Relaxed structures: SnSi4C5

Biaxial strain was applied to SnSi4C5 in the (0001) plane. Positive strain is tensile. Indices refer to the conventional cell of the ordered crystal (R3m). The atoms and the rest of the lattice relaxed, so that the only stress is the imposed one.

SnSi4C5 (R3m), -1% biaxial strain in the (0001) plane, relaxed in PBE (VASP):
{"group": "R3m", "cell": {"a": 3.161, "c": 39.523}, "sites": [["C", "3a", 0, 0, 0.0002], ["C", "3a", 0, 0, 0.1273], ["C", "3a", 0, 0, 0.3972], ["C", "3a", 0, 0, 0.6029], ["C", "3a", 0, 0, 0.8739], ["Si", "3a", 0, 0, 0.0482], ["Si", "3a", 0, 0, 0.4454], ["Si", "3a", 0, 0, 0.651], ["Si", "3a", 0, 0, 0.9206], ["Sn", "3a", 0, 0, 0.1832]]}

SnSi4C5 (R3m), -0.5% biaxial strain in the (0001) plane, relaxed in PBE (VASP):
{"group": "R3m", "cell": {"a": 3.177, "c": 39.476}, "sites": [["C", "3a", 0, 0, 0.0002], ["C", "3a", 0, 0, 0.1273], ["C", "3a", 0, 0, 0.3972], ["C", "3a", 0, 0, 0.6028], ["C", "3a", 0, 0, 0.8738], ["Si", "3a", 0, 0, 0.0482], ["Si", "3a", 0, 0, 0.4455], ["Si", "3a", 0, 0, 0.651], ["Si", "3a", 0, 0, 0.9206], ["Sn", "3a", 0, 0, 0.1834]]}

SnSi4C5 (R3m), +0.5% biaxial strain in the (0001) plane, relaxed in PBE (VASP):
{"group": "R3m", "cell": {"a": 3.209, "c": 39.385}, "sites": [["C", "3a", 0, 0, 0.1264], ["C", "3a", 0, 0, 0.3973], ["C", "3a", 0, 0, 0.6028], ["C", "3a", 0, 0, 0.8727], ["C", "3a", 0, 0, 0.9999], ["Si", "3a", 0, 0, 0.0794], ["Si", "3a", 0, 0, 0.3489], ["Si", "3a", 0, 0, 0.5544], ["Si", "3a", 0, 0, 0.9517], ["Sn", "3a", 0, 0, 0.8164]]}

SnSi4C5 (R3m), +1% biaxial strain in the (0001) plane, relaxed in PBE (VASP):
{"group": "R3m", "cell": {"a": 3.225, "c": 39.34}, "sites": [["C", "3a", 0, 0, 0.0001], ["C", "3a", 0, 0, 0.1273], ["C", "3a", 0, 0, 0.3971], ["C", "3a", 0, 0, 0.6026], ["C", "3a", 0, 0, 0.8735], ["Si", "3a", 0, 0, 0.0484], ["Si", "3a", 0, 0, 0.4456], ["Si", "3a", 0, 0, 0.6511], ["Si", "3a", 0, 0, 0.9206], ["Sn", "3a", 0, 0, 0.1837]]}

SnSi4C5 (R3m), +1% biaxial strain in the (0001) plane, other dimensions held, relaxed in PBE (VASP):
{"group": "R3m", "cell": {"a": 3.225, "c": 39.431}, "sites": [["C", "3a", 0, 0, 0.0001], ["C", "3a", 0, 0, 0.1273], ["C", "3a", 0, 0, 0.3971], ["C", "3a", 0, 0, 0.6027], ["C", "3a", 0, 0, 0.8735], ["Si", "3a", 0, 0, 0.0483], ["Si", "3a", 0, 0, 0.4456], ["Si", "3a", 0, 0, 0.6511], ["Si", "3a", 0, 0, 0.9206], ["Sn", "3a", 0, 0, 0.1837]]}
